Relaxed structures: BaSrTi2O6

A uniaxial stress strained BaSrTi2O6 along [100]. Positive strain is tensile. Indices refer to the conventional cell of the ordered crystal (Cm). On the cubic axes of the simpler crystal in which Sr and Ba aren't told apart, [100] is of the type <110>. The atoms and the rest of the lattice relaxed, so that the only stress is the imposed one.

BaSrTi2O6 (Cm), -1% uniaxial strain along [100], relaxed in PBEsol (VASP):
{"group": "Cm", "cell": {"a": 5.539, "b": 5.572, "c": 7.965, "beta": 90.1}, "sites": [["Ba", "2a", 0.0039, 0, 0.501], ["O", "2a", 0.007, 0.5, 0.4883], ["O", "2a", 0.0093, 0.5, 0.9933], ["O", "4b", 0.259, 0.2497, 0.2342], ["O", "4b", 0.2591, 0.2499, 0.7516], ["Sr", "2a", 0.0018, 0, 0.0032], ["Ti", "2a", 0.0006, 0.5, 0.7626], ["Ti", "2a", 0.4991, 0, 0.2511]]}

BaSrTi2O6 (Cm), -0.5% uniaxial strain along [100], relaxed in PBEsol (VASP):
{"group": "Cm", "cell": {"a": 5.567, "b": 5.578, "c": 7.926, "beta": 90.14}, "sites": [["Ba", "2a", 0.0025, 0, 0.5001], ["O", "2a", 0.0083, 0.5, 0.4902], ["O", "2a", 0.0125, 0.5, 0.994], ["O", "4b", 0.2611, 0.2492, 0.2351], ["O", "4b", 0.2614, 0.2494, 0.7523], ["Sr", "2a", 0.4985, 0.5, 0.0019], ["Ti", "2a", 0.4948, 0, 0.2496], ["Ti", "2a", 0.4962, 0, 0.7605]]}

BaSrTi2O6 (Cm), +0.5% uniaxial strain along [100], relaxed in PBEsol (VASP):
{"group": "Cm", "cell": {"a": 5.622, "b": 5.589, "c": 7.86, "beta": 90.11}, "sites": [["Ba", "2a", 0.0007, 0, 0.4986], ["O", "2a", 0.0105, 0.5, 0.4937], ["O", "2a", 0.0174, 0.5, 0.9955], ["O", "4b", 0.2635, 0.2482, 0.2369], ["O", "4b", 0.2639, 0.2484, 0.7539], ["Sr", "2a", 0.4938, 0.5, 0.9994], ["Ti", "2a", 0.4899, 0, 0.2461], ["Ti", "2a", 0.4908, 0, 0.7563]]}

BaSrTi2O6 (Cm), +1% uniaxial strain along [100], relaxed in PBEsol (VASP):
{"group": "Cm", "cell": {"a": 5.65, "b": 5.592, "c": 7.839, "beta": 90.08}, "sites": [["Ba", "2a", 0.0001, 0, 0.4981], ["O", "2a", 0.0114, 0.5, 0.4948], ["O", "2a", 0.019, 0.5, 0.996], ["O", "4b", 0.2642, 0.2478, 0.2374], ["O", "4b", 0.2645, 0.248, 0.7544], ["Sr", "2a", 0.4921, 0.5, 0.9987], ["Ti", "2a", 0.4886, 0, 0.2449], ["Ti", "2a", 0.4893, 0, 0.7549]]}

BaSrTi2O6 (Cm), +1% uniaxial strain along [100], other dimensions held, relaxed in PBEsol (VASP):
{"group": "Cm", "cell": {"a": 5.65, "b": 5.585, "c": 7.892, "beta": 90.13}, "sites": [["Ba", "2a", 0.0003, 0, 0.499], ["O", "2a", 0.0106, 0.5, 0.4925], ["O", "2a", 0.0178, 0.5, 0.995], ["O", "4b", 0.2641, 0.2481, 0.2364], ["O", "4b", 0.2647, 0.2484, 0.7534], ["Sr", "2a", 0.4925, 0.5, 0.0002], ["Ti", "2a", 0.489, 0, 0.2472], ["Ti", "2a", 0.4901, 0, 0.7576]]}
